Crystal record: RuMn3O8 (Pm)

The starting structure is that of MnO2 (Pnma), with 1/4 of the Mn replaced by Ru in one ordered arrangement.

How was it computed?
We optimised the atoms and lattice with plane-wave PBE in VASP, keeping the symmetry. We then ran MS2 (VASP) on the result. For comparison we relaxed it with the machine-learned potential MACE-MPA-0.

Computing times, on virtual CPUs of a shared server
Method | k-points | One run
PBE (VASP) | 7×11×3 | 6.9 min on 16 CPUs
MS2 (VASP) | 7×11×3 | 8.8 min on 8 CPUs
MACE-MPA-0 | n/a | under 1 s on 1 CPU
One run is the wall time to compute the 12-atom cell from scratch, at fixed geometry with those k-points, plus any analysis of its bands, orbitals and charges, which differs between methods.

The density of states is a broadened average over interpolated bands, and can be 20% or more from the value at the Fermi level itself. PBE often misses the gap of magnetic compounds like this one. Bulk RuMn3O8 was computed with parallel spins. At its relaxed geometry under PBE, one antiparallel start ends about 40 meV per magnetic atom lower, so the moment, gap and stability given are not the ground state's. The k-mesh alone can make changes of about 3% in the density of states, so its trend here is hardly resolved.

Where are the atoms?
data_RuMn3O8
_symmetry_space_group_name_H-M 'Pm'
_symmetry_Int_Tables_number 6
_cell_length_a 4.741
_cell_length_b 2.902
_cell_length_c 9.343
_cell_angle_alpha 90
_cell_angle_beta 90.13
_cell_angle_gamma 90
loop_
_atom_site_label
_atom_site_fract_x
_atom_site_fract_y
_atom_site_fract_z
O1 0.6432 0 0.7646
O2 0.3347 0.5 0.2339
O3 0.1429 0.5 0.7301
O4 0.8521 0 0.279
O5 0.2972 0 0.9649
O6 0.7154 0.5 0.0181
O7 0.2107 0 0.4751
O8 0.7926 0.5 0.5309
Mn1 0.9587 0 0.636
Mn2 0.0445 0.5 0.37
Mn3 0.4597 0.5 0.8582
Ru1 0.5483 0 0.1392

What does the calculation predict?
Property | Method and value
Spin moment per atom (μB) | MS2 gives 0.75
Volume per atom (Å³) | MACE-MPA-0 gives 11.26
Bulk modulus (GPa) | MACE-MPA-0 gives 89
Density of states within 0.4 eV of E_F (states/eV per atom) | MS2 gives 0.17

What is known of its stability?
At 0 K, MACE-MPA-0 finds no imaginary vibration in a supercell of 48 atoms.